Relaxed structures: WMoSi4

In WMoSi4, one Si atom in 24 (site 4 of 8) was replaced by Ga or Ge. All runs used one cell of 36 atoms, in which the atoms and the lattice relaxed.

WMoSi4 (P2), relaxed in r2SCAN (VASP):
{"group": "P2", "cell": {"a": 4.583, "b": 7.94, "c": 6.597, "beta": 90.01}, "sites": [["Mo", "1a", 0, 0.4992, 0], ["Mo", "2e", 0.25, 0.2501, 0.3337], ["Si", "1a", 0, 0.1652, 0], ["Si", "1a", 0, 0.8373, 0], ["Si", "1c", 0.5, 0.3353, 0], ["Si", "1c", 0.5, 0.6621, 0], ["Si", "2e", 0.2448, 0.9184, 0.333], ["Si", "2e", 0.245, 0.0825, 0.6662], ["Si", "2e", 0.2539, 0.5812, 0.3329], ["Si", "2e", 0.2539, 0.418, 0.6663], ["W", "1c", 0.5, 0.0009, 0], ["W", "2e", 0.2501, 0.7499, 0.6671]]}

WMoSi4 (P2), relaxed in PBE (GPAW):
{"group": "P2", "cell": {"a": 4.618, "b": 7.999, "c": 6.632, "beta": 90.01}, "sites": [["Mo", "1a", 0, 0.4991, 0], ["Mo", "2e", 0.2501, 0.2501, 0.3334], ["Si", "1a", 0, 0.1655, 0], ["Si", "1a", 0, 0.8371, 0], ["Si", "1c", 0.5, 0.3353, 0], ["Si", "1c", 0.5, 0.662, 0], ["Si", "2e", 0.245, 0.9184, 0.333], ["Si", "2e", 0.2451, 0.083, 0.6661], ["Si", "2e", 0.2534, 0.5809, 0.3328], ["Si", "2e", 0.2535, 0.4178, 0.6662], ["W", "1c", 0.5, 0.0009, 0], ["W", "2e", 0.2502, 0.7499, 0.6672]]}

Ga substituting for Si (site 4 of 8) in WMoSi4 (P2), 1 in 24, relaxed in r2SCAN (VASP):
36
Lattice="-4.6144 0 -6.5769 4.5955 0 -6.5637 -4.6049 -7.9761 -0.0066" pbc="T T T"
Si -5.748 -7.314 -10.955
Mo -3.467 -5.983 -10.953
Si -1.19 -4.63 -10.961
Si -3.455 -3.351 -10.957
Si 1.102 -0.638 -10.957
W -1.159 -1.979 -10.913
Si -3.49 -7.314 -8.769
Mo -5.771 -5.983 -8.771
Mo -1.165 -5.984 -8.777
Si -3.442 -4.641 -8.768
Si -1.188 -3.355 -8.761
W -3.471 -1.994 -8.762
W 1.13 -1.979 -8.798
Si -1.13 -0.638 -8.754
W -6.917 -7.975 -6.58
W -2.312 -7.929 -6.574
Si -4.611 -6.654 -6.573
Si -0.012 -6.654 -6.574
Si -6.917 -5.31 -6.58
Si -2.312 -5.306 -6.574
Mo -4.579 -4.017 -6.575
Mo -0.045 -4.017 -6.572
Si -2.312 -2.7 -6.574
Ga 2.293 -2.694 -6.567
Si -4.623 -1.301 -6.569
Si -0.001 -1.301 -6.578
Si -5.733 -7.323 -4.383
Mo -3.458 -5.984 -4.37
Si -1.182 -4.641 -4.379
Si -3.436 -3.355 -4.386
W -1.153 -1.994 -4.385
Si 1.127 -0.653 -4.388
Si -3.487 -7.323 -2.2
Si -3.434 -4.63 -2.186
Si -1.169 -3.351 -2.19
Si -1.136 -0.653 -2.183

Ga substituting for Si (site 4 of 8) in WMoSi4 (P2), 1 in 24, relaxed in PBE (GPAW):
36
Lattice="-4.6475 0 -6.6199 4.6281 0 -6.6063 -4.6378 -8.0338 -0.0068" pbc="T T T"
Si -5.79 -7.363 -11.025
Mo -3.492 -6.026 -11.024
Si -1.198 -4.665 -11.034
Si -3.485 -3.378 -11.023
W -1.167 -1.992 -10.982
Si 1.111 -0.642 -11.028
W 1.138 -1.992 -8.857
Si -3.515 -7.363 -8.828
Mo -5.812 -6.026 -8.829
Mo -1.174 -6.026 -8.836
Si -3.467 -4.678 -8.824
Si -1.194 -3.38 -8.818
W -3.496 -2.008 -8.818
Si -1.14 -0.642 -8.811
W -6.966 -8.031 -6.623
W -2.329 -7.983 -6.616
Si -4.644 -6.698 -6.615
Si -0.013 -6.698 -6.618
Si -6.966 -5.355 -6.623
Si -2.329 -5.346 -6.616
Mo -4.611 -4.048 -6.618
Mo -0.046 -4.048 -6.615
Si -2.329 -2.72 -6.616
Ga 2.309 -2.714 -6.61
Si -4.654 -1.311 -6.611
Si -0.003 -1.311 -6.622
Si -5.774 -7.373 -4.411
Mo -3.483 -6.026 -4.397
Si -1.19 -4.678 -4.409
Si -3.463 -3.38 -4.415
W -1.161 -2.008 -4.415
Si 1.137 -0.659 -4.417
Si -3.512 -7.373 -2.216
Si -3.459 -4.665 -2.199
Si -1.172 -3.378 -2.21
Si -1.147 -0.659 -2.196

Ge substituting for Si (site 4 of 8) in WMoSi4 (P2), 1 in 24, relaxed in r2SCAN (VASP):
36
Lattice="-4.5973 0 -6.607 4.5896 0 -6.6016 -4.5934 -7.9567 -0.0027" pbc="T T T"
Si -5.727 -7.297 -11.007
Mo -3.453 -5.965 -11.006
Si -1.171 -4.631 -11.005
Si -3.452 -3.343 -10.984
W -1.15 -1.982 -10.996
Si 1.118 -0.643 -11.006
Si -3.471 -7.297 -8.811
Mo -5.745 -5.965 -8.812
Mo -1.156 -5.967 -8.818
Si -3.428 -4.639 -8.803
Si -1.173 -3.334 -8.805
W -3.455 -1.989 -8.797
W 1.138 -1.982 -8.816
Si -1.13 -0.643 -8.807
W -6.894 -7.945 -6.608
W -2.301 -7.922 -6.606
Si -4.592 -6.632 -6.604
Si -0.009 -6.632 -6.607
Si -6.894 -5.323 -6.608
Si -2.301 -5.295 -6.606
Mo -4.579 -4.001 -6.604
Mo -0.022 -4.001 -6.607
Si -2.301 -2.7 -6.606
Ge 2.293 -2.703 -6.603
Si -4.581 -1.274 -6.6
Si -0.02 -1.274 -6.612
Si -5.718 -7.301 -4.401
Mo -3.446 -5.967 -4.394
Si -1.173 -4.639 -4.408
Si -3.428 -3.334 -4.407
W -1.146 -1.989 -4.414
Si 1.125 -0.649 -4.405
Si -3.473 -7.301 -2.208
Si -3.43 -4.631 -2.206
Si -1.149 -3.343 -2.227
Si -1.129 -0.649 -2.199

Ge substituting for Si (site 4 of 8) in WMoSi4 (P2), 1 in 24, relaxed in PBE (GPAW):
36
Lattice="-4.6311 0 -6.6448 4.6235 0 -6.6396 -4.6273 -8.0148 -0.0026" pbc="T T T"
Si -5.769 -7.346 -11.069
Mo -3.479 -6.008 -11.071
Si -1.179 -4.665 -11.069
W -1.158 -1.995 -11.059
Si 1.128 -0.647 -11.069
Si -3.481 -3.369 -11.047
Si -3.497 -7.346 -8.863
Mo -5.787 -6.008 -8.861
Mo -1.165 -6.011 -8.868
Si -3.454 -4.675 -8.853
Si -1.179 -3.36 -8.855
W 1.147 -1.995 -8.868
Si -1.139 -0.647 -8.857
W -3.48 -2.003 -8.846
Si -0.02 -1.285 -6.65
W -6.945 -8.003 -6.646
W -2.317 -7.979 -6.644
Si -4.625 -6.678 -6.642
Si -0.009 -6.678 -6.645
Si -6.945 -5.363 -6.646
Si -2.317 -5.335 -6.644
Mo -4.613 -4.031 -6.641
Mo -0.022 -4.031 -6.646
Si -2.317 -2.72 -6.644
Ge 2.31 -2.722 -6.641
Si -4.615 -1.285 -6.637
Si -5.76 -7.351 -4.426
Mo -3.47 -6.011 -4.419
Si -1.181 -4.675 -4.434
Si -3.456 -3.36 -4.432
W -1.154 -2.003 -4.441
Si 1.135 -0.655 -4.431
Si -3.499 -7.351 -2.222
Si -3.456 -4.665 -2.218
Si -1.154 -3.369 -2.24
Si -1.139 -0.655 -2.211
